Cubic FePdRhGe from first principles

This crystal was built from MnRuRhGe (F-43m) by replacing Mn by Fe, then replacing Ru by Pd.

The geometry is from PBEsol (our DFT code, 420 eV cutoff) under symmetry constraints. Values from the hybrid HSE06 (our DFT code), the machine-learned potential SevenNet-0 and r2SCAN (VASP) follow a separate relaxation.

Computing times, on virtual CPUs of a shared AMD EPYC server
Method | k-points | One run
PBEsol (our DFT code) | 11×11×11 | 35 s on 1 CPU
r2SCAN (VASP) | 11×11×11 | not given
MS-PBEl (VASP) | 11×11×11 | not given
HSE06 (our DFT code) | 9×9×9 | 68 s on 8 CPUs
HISS (our DFT code) | 9×9×9 | 54 s on 8 CPUs
RPA@PBEsol (VASP) | n/a | not given
SevenNet-0 | n/a | under 1 s on 1 CPU
PBEsol+DMFT (w2dynamics) | 18×18×18 | not given
One run is the wall time to compute the 4-atom cell from scratch, at fixed geometry with those k-points, plus any analysis of its bands, orbitals and charges, which differs between methods. The RPA's time for a cell covers about twenty starts of its program, on the primitive cell and several k-meshes, which count as one run. DMFT's k-points and times are for primitive cells, which can have fewer atoms, and one run covers its bands and all the iterations of its loop.

A machine-learned potential finds that this structure, once disturbed, distorts and gains at least 52 meV per atom. The Fermi velocity is from interpolated bands, which at times puts it 10 to 20% too low. HSE06 tends to make a metal's bands too wide and its moments too large, so a GGA is often nearer to measurement. The density of states is a broadened average over interpolated bands, and can be 20% or more from the value at the Fermi level itself. Bulk FePdRhGe was computed with parallel spins. At its relaxed geometry under PBEsol, the lower of two antiparallel starts ends about 30 meV per magnetic atom higher, and no other order was tried. A review of the runs doubts the highest phonon at Γ and spin moment per atom from HSE06 (our DFT code) and HISS (our DFT code), as the run may have ended in a false, metastable or unconverged electronic or spin state.

The crystal is cubic (F-43m). Its primitive cell in fractional coordinates:
a, b, c = 4.25, 4.25, 4.25 Å; α, β, γ = 60°, 60°, 60°
Fe 0 0 0
Ge 0.5 0.5 0.5
Pd 0.75 0.75 0.75
Rh 0.25 0.25 0.25

At 0 K, PBEsol finds it unstable against strain, though r2SCAN finds no imaginary vibration at the zone centre. The RPA's numerical error is about 5 meV per atom in a crystal with a clear gap and 15 in one without (40 in a magnetic metal), or at times three times that, so it doesn't resolve smaller differences. Its formation energies count from magnetic elements whose own energies can be 0.1 to 0.2 eV per atom off. In RPA@PBEsol (VASP), at the PBEsol geometry and so with some strain energy, this crystal's formation energy from the elements is −0.290 eV/atom.

Property | Method and value
Formation energy (eV/atom) | PBEsol gives −0.203, HSE06 gives −0.463, SevenNet-0 gives −0.318, r2SCAN gives −0.249
Spin moment per atom (μB) | PBEsol gives 0.81, HSE06 gives 0.96, r2SCAN gives 0.88
Volume per atom (Å³) | PBEsol gives 13.57, HSE06 gives 13.94, SevenNet-0 gives 14.43, r2SCAN gives 13.91
Density of states at E_F (states/eV per atom) | PBEsol gives 1.01, HSE06 gives 0.59, r2SCAN gives 0.77
Highest phonon at Γ (cm⁻¹) | PBEsol gives 202, HSE06 gives 219, SevenNet-0 gives 193, r2SCAN gives 208
Mean Fermi velocity (10⁵ m/s) | PBEsol gives 2.5, r2SCAN gives 3.3

It has no band gap in PBEsol, and the states at the Fermi level are mainly Fe d and Rh d. It has none in HSE06 or HISS either. Dynamical mean-field theory (PBEsol+DMFT in w2dynamics; U = 6.6 eV and J = 0.82 eV on Fe d; U = 5.1 eV and J = 0.7 eV on Pd d; U = 4.5 eV and J = 0.67 eV on Rh d) describes the paramagnet at 600 K. Such results depend on U and J. The paramagnet is a metal whose carriers scatter strongly off the large moments of Fe, so no mass enhancement is given. It has unscreened d moments of up to 2.7 μB.